Relaxed structures: Pd8AuSn2

Films of Pd8AuSn2 were cut with (001) or (010) faces. Each has the bulk's composition, and bare surfaces. Indices refer to the conventional cell of the ordered crystal (Immm). The in-plane lattice was held at the bulk's, and all atoms relaxed.

Pd8AuSn2 (Immm), relaxed in r2SCAN+rVV10:
{"group": "Immm", "cell": {"a": 4.156, "b": 7.212, "c": 11.996}, "sites": [["Au", "2b", 0, 0.5, 0.5], ["Pd", "4g", 0, 0.2914, 0], ["Pd", "4i", 0, 0, 0.1536], ["Pd", "8l", 0, 0.2287, 0.3413], ["Sn", "4j", 0, 0.5, 0.1857]]}

The (001) surface of Pd8AuSn2 (Immm), 12.0 Å film, relaxed in r2SCAN+rVV10:
22
Lattice="7.2131 0 0 0 4.1548 0 0 0 23.3885" pbc="T T F"
Sn 0 2.077 6.528
Pd 3.607 2.077 6.849
Pd 1.549 0 6.873
Pd 5.664 0 6.873
Au 3.607 0 8.648
Pd 1.535 2.077 8.714
Pd 5.678 2.077 8.714
Pd 1.672 0 10.605
Pd 5.541 0 10.605
Pd 3.607 2.077 10.556
Sn 0 2.077 10.902
Sn 3.607 0 12.487
Pd 0 0 12.833
Pd 1.935 2.077 12.784
Pd 5.278 2.077 12.784
Pd 2.072 0 14.674
Pd 5.141 0 14.674
Au 0 2.077 14.74
Pd 0 0 16.539
Pd 2.058 2.077 16.516
Pd 5.156 2.077 16.516
Sn 3.607 0 16.86

The (010) surface of Pd8AuSn2 (Immm), 10.8 Å film, relaxed in r2SCAN:
33
Lattice="12.0599 0 0 0 4.1671 0 0 0 23.5337" pbc="T T F"
Pd 1.535 2.084 6.855
Pd 10.525 2.084 6.855
Pd 0 0 7.195
Sn 2.589 0 8.014
Sn 9.471 0 8.014
Au 6.03 0 8.15
Pd 4.266 2.084 8.152
Pd 7.794 2.084 8.152
Pd 1.914 2.084 9.722
Pd 10.146 2.084 9.722
Pd 0 0 9.788
Pd 4.165 0 10.16
Pd 7.894 0 10.16
Pd 6.03 2.084 10.312
Pd 1.886 0 11.767
Pd 10.174 0 11.767
Au 0 2.084 11.767
Sn 3.708 2.084 11.767
Sn 8.352 2.084 11.767
Pd 6.03 2.084 13.222
Pd 4.165 0 13.374
Pd 7.894 0 13.374
Pd 0 0 13.746
Pd 1.914 2.084 13.811
Pd 10.146 2.084 13.811
Au 6.03 0 15.384
Pd 4.266 2.084 15.381
Pd 7.794 2.084 15.381
Sn 2.589 0 15.52
Sn 9.471 0 15.52
Pd 0 0 16.339
Pd 1.535 2.084 16.679
Pd 10.525 2.084 16.679

The (010) surface of Pd8AuSn2 (Immm), 10.8 Å film, relaxed in PBEsol:
33
Lattice="11.962 0 0 0 4.1355 0 0 0 23.5337" pbc="T T F"
Pd 1.495 2.068 6.894
Pd 10.467 2.068 6.894
Pd 0 0 7.268
Sn 2.598 0 8.007
Sn 9.364 0 8.007
Au 5.981 0 8.189
Pd 4.246 2.068 8.196
Pd 7.716 2.068 8.196
Pd 1.883 2.068 9.723
Pd 10.079 2.068 9.723
Pd 0 0 9.824
Pd 4.131 0 10.173
Pd 7.831 0 10.173
Pd 5.981 2.068 10.328
Pd 1.869 0 11.767
Pd 10.093 0 11.767
Au 0 2.068 11.767
Sn 3.664 2.068 11.767
Sn 8.298 2.068 11.767
Pd 5.981 2.068 13.206
Pd 4.131 0 13.361
Pd 7.831 0 13.361
Pd 0 0 13.71
Pd 1.883 2.068 13.81
Pd 10.079 2.068 13.81
Au 5.981 0 15.344
Pd 4.246 2.068 15.337
Pd 7.716 2.068 15.337
Sn 2.598 0 15.527
Sn 9.364 0 15.527
Pd 0 0 16.266
Pd 1.495 2.068 16.64
Pd 10.467 2.068 16.64

The (010) surface of Pd8AuSn2 (Immm), 10.8 Å film, relaxed in r2SCAN+rVV10:
33
Lattice="11.9961 0 0 0 4.1548 0 0 0 23.5337" pbc="T T F"
Pd 1.525 2.077 6.87
Pd 10.471 2.077 6.87
Pd 0 0 7.219
Sn 2.582 0 8.028
Sn 9.414 0 8.028
Au 5.998 0 8.161
Pd 4.248 2.077 8.171
Pd 7.748 2.077 8.171
Pd 1.898 2.077 9.73
Pd 10.098 2.077 9.73
Pd 0 0 9.798
Pd 4.15 0 10.172
Pd 7.847 0 10.172
Pd 5.998 2.077 10.32
Pd 1.875 0 11.767
Pd 10.121 0 11.767
Au 0 2.077 11.767
Sn 3.683 2.077 11.767
Sn 8.313 2.077 11.767
Pd 5.998 2.077 13.214
Pd 4.15 0 13.362
Pd 7.847 0 13.362
Pd 0 0 13.736
Pd 1.898 2.077 13.804
Pd 10.098 2.077 13.804
Au 5.998 0 15.373
Pd 4.248 2.077 15.363
Pd 7.748 2.077 15.363
Sn 2.582 0 15.506
Sn 9.414 0 15.506
Pd 0 0 16.315
Pd 1.525 2.077 16.663
Pd 10.471 2.077 16.663
